Magnetic moments of WVO4 (Pna21)

The starting structure is Materials Project mp-770868.

Method
VASP relaxed the atoms and the lattice in PBE+U, with PBE PAW potentials (O, V_pv, W_sv), a 520 eV cutoff, Gaussian smearing of 0.05 eV, U = 3.25 eV on V d, U = 6.2 eV on W d and 5×5×5 k-points along the computed cell's own vectors. The spins are collinear and spin–orbit coupling is left out, so no moment has an orbital part. An atom's moment is the part within a sphere round it, so the atoms' moments needn't add up to the cell's. In a test, such moments on V to Ni lay typically 0.2 to 0.4 μB from measured ordered moments. In a test, a search of spin orders like the one below ended with antiparallel spins for three in four known antiferromagnets, and with parallel ones for seven in eight ferromagnets.

Computing times, on virtual CPUs of a shared Intel Xeon server
Method | k-points | Work | Runs | Total CPU time
PBE+U (VASP) | 5×5×5 | 1 cell of 24 atoms, relaxed | 22 | 70 h
A total includes any relaxation, mostly from another method's geometry, and further runs for band edges, spin states, other properties or references, whose cells and meshes can differ.

The PBE+U formation energy is against the pure elements, each relaxed by the same method but with no U on V or W. It includes the fitted corrections of Wang et al. (2021) that the Materials Project uses: −0.687 eV for each O, −1.700 eV for each V and −4.438 eV for each W. In a test on known compounds, such values lay typically 0.05 eV per atom from measured enthalpies, and over 0.18 in one case of ten. It doesn't show whether the crystal is stable against other compounds.

Structure
The crystal is orthorhombic (Pna21). Its 24-atom cell in fractional coordinates:
a, b, c = 4.577, 5.001, 12.66 Å; α, β, γ = 90°, 111.19°, 90°
O 0.0769 0.0809 0.8061
O 0.0769 0.4174 0.3061
O 0.5396 0.4274 0.808
O 0.4642 0.9174 0.6933
O 0.5396 0.071 0.308
O 0.4642 0.5809 0.1933
O 0.9229 0.571 0.6914
O 0.9229 0.9274 0.1914
O 0.186 0.5932 0.9333
O 0.186 0.9051 0.4333
O 0.68 0.9259 0.937
O 0.3188 0.4051 0.5661
O 0.68 0.5725 0.437
O 0.3188 0.0932 0.0661
O 0.8055 0.0725 0.5624
O 0.8055 0.4259 0.0624
V 0.5661 0.7436 0.5634
V 0.5661 0.7548 0.0634
V 0.4387 0.2548 0.936
V 0.4387 0.2436 0.436
W 0.1747 0.25 0.6777
W 0.1747 0.2483 0.1777
W 0.8187 0.7483 0.8217
W 0.8187 0.75 0.3217

Spin moments in μB, in the same order of atoms:
PBE+U: −0.02 −0.02 −0.01 −0.02 −0.01 −0.02 −0.01 −0.01 −0.03 −0.03 −0.02 −0.03 −0.02 −0.03 −0.02 −0.02 1.91 1.91 1.91 1.91 0.97 0.97 0.97 0.97

Results
Property | Method and value
Net spin moment of the 24-atom cell | PBE+U gives 12.00 μB
Formation energy | PBE+U gives −2.286 eV/atom
Volume | PBE+U gives 11.26 Å³ per atom

In PBE+U the state given has parallel spins, and a gap at the computed k-points. Its spins started with sizes of 3 μB on V and 0.6 μB on W. The crystal was first relaxed from a start with parallel spins, and two other patterns of signs were then tried at that geometry. The first state was taken further. The nearest other had antiparallel spins that cancel, and lay 13 meV per atom of V or W above it. An order that wasn't tried may lie lower. While the symmetry was kept, the lowest of these states had partly filled d levels and no gap. So it was relaxed again with no symmetry, which lets the d orbitals fill otherwise. That lowered it by 48 meV per atom, and gave the structure and values here. The orders weren't compared again. Any distortions of under 0.02 Å were then averaged out. The crystal started in the space group P21/c and ended in Pna21. That change may belong to this one state at 0 K, and need not be seen in a sample.